Computed properties of CdAl2GeN4 (I-42m)

CdAl2GeN4 was modelled from ZnAl2GeN4 (I-42m) by replacing Zn by Cd.

Method
Structure relaxed by r2SCAN in the program VASP. Also run on that structure: the hybrid HSE06 (VASP). Relaxed separately: PBEsol (Quantum ESPRESSO).

Computing times, on virtual CPUs of a shared Intel Xeon server
Method | k-points | One run
r2SCAN (VASP) | 8×8×8 | not given
PBEsol (Quantum ESPRESSO) | 8×8×8 | 3 min on 2 CPUs
LAK (VASP) | 8×8×8 | not given
r2SCANh (VASP) | 5×5×5 | not given
HSE06 (VASP) | 4×4×4 | not given
One run is the wall time to compute the 8-atom cell from scratch, at fixed geometry with those k-points, plus any analysis of its bands, orbitals and charges, which differs between methods. Semilocal runs correct the energies, forces and stresses of HSE06 (VASP) for a coarse k-mesh, and a single run's time leaves them out.

For the thermal conductivity, force constants were fitted to randomly displaced supercells, with k-meshes of their own, for the phonons' Boltzmann equation with three-phonon, four-phonon and isotope scattering. The crystal is perfect, ordered and at its 0 K volume, and conduction and scattering by electrons are left out. With r2SCAN or PBEsol, half of about 90 measured crystals came within a fifth and nine in ten within a factor of 2, not counting the softest and most anharmonic, for which no value is given. Where no program gave Born charges under r2SCAN, PBEsol's were used, which in eleven tests changed a value by up to 4%. A learned potential lacks long-range dipole forces, and is typically 10 to 25% from DFT. The HSE06 k-mesh is coarse, which can put its gap about 0.05 eV off.

Structure
Tetragonal, I-42m (No. 121), with a = 4.621 Å, c = 8.759 Å
N 8i (0.283, 0.283, 0.138)
Al 4d (0, 1/2, 1/4)
Cd 2a (0, 0, 0)
Ge 2b (0, 0, 1/2)

Properties
Property | r2SCAN | HSE06 | PBEsol
Band gap (eV) | 2.60 | 3.41 | 2.12
Formation energy (eV/atom) | −0.851 | n/a | −0.753
Volume per atom (Å³) | 11.69 | n/a | 11.68
Mean lattice thermal conductivity at 300 K (W/(m K)) | 56.3 | n/a | 53.0
Harmonic-mean electron mass (m_e) | n/a | 0.257 | n/a

In r2SCAN the gap is nearly direct; the valence edge is mainly N p.

Stability
At 0 K, r2SCAN finds no imaginary vibration at the zone centre.